Relaxed structures: La2RuFeSi2

One point defect at a time was put into La2RuFeSi2: La vacancy; Fe-on-La antisite. The perfect cell has 24 atoms. Its lattice was held, and the atoms relaxed.

La2RuFeSi2 (P-4m2), relaxed in PBE (VASP):
{"group": "P-4m2", "cell": {"a": 4.18, "c": 7.156}, "sites": [["Fe", "1b", 0.5, 0.5, 0], ["La", "2g", 0, 0.5, 0.3131], ["Ru", "1a", 0, 0, 0], ["Si", "2g", 0, 0.5, 0.8372]]}

A neutral La vacancy in La2RuFeSi2 (P-4m2), 24-atom cell, relaxed in PBE (VASP):
23
Lattice="0 8.3605 0 -8.3605 0 0 4.1802 4.1802 7.1558" pbc="T T T"
Fe -2.09 2.125 0.008
Fe -2.09 6.236 0.008
Ru -4.176 8.36 0.007
Ru -0.004 8.36 0.007
Si -6.27 4.18 1.11
Si -6.27 8.36 1.134
Si -2.09 4.18 1.171
Si -2.09 8.36 1.176
La -4.223 2.079 2.246
La 0.043 2.079 2.246
La -4.223 6.282 2.246
La 0.043 6.282 2.246
La -2.09 4.18 4.897
La 2.09 4.18 4.96
La -2.09 8.36 4.958
Si -4.189 6.271 6
Si 0.009 6.271 6
Si -4.189 10.449 6
Si 0.009 10.449 6
Fe -2.09 6.258 7.142
Ru 0.048 8.36 7.126
Ru 4.132 8.36 7.126
Fe -2.09 10.463 7.142

A neutral Fe-on-La antisite in La2RuFeSi2 (P-4m2), 24-atom cell, spin-polarized, relaxed in PBE (VASP):
24
Lattice="0 8.3605 0 -8.3605 0 0 4.1802 4.1802 7.1558" pbc="T T T"
Ru -4.146 4.18 0.007
Ru -0.034 4.18 0.007
Si -6.27 8.36 1.021
Si -2.09 8.36 1.137
Si -6.27 4.18 1.163
Si -2.09 4.18 1.273
La -4.233 2.044 2.244
La 0.052 2.044 2.244
La -4.233 6.317 2.244
La 0.052 6.317 2.244
La -2.09 4.18 4.874
La 2.09 4.18 4.887
La -2.09 8.36 4.906
Fe 2.09 8.36 5.62
Si -4.218 6.317 5.932
Si 0.038 6.317 5.932
Si -4.218 10.404 5.932
Si 0.038 10.404 5.932
Ru -4.202 4.18 7.075
Ru 0.022 4.18 7.075
Fe -2.09 6.282 7.099
Fe 2.09 6.33 7.117
Fe -2.09 10.439 7.099
Fe 2.09 10.391 7.117
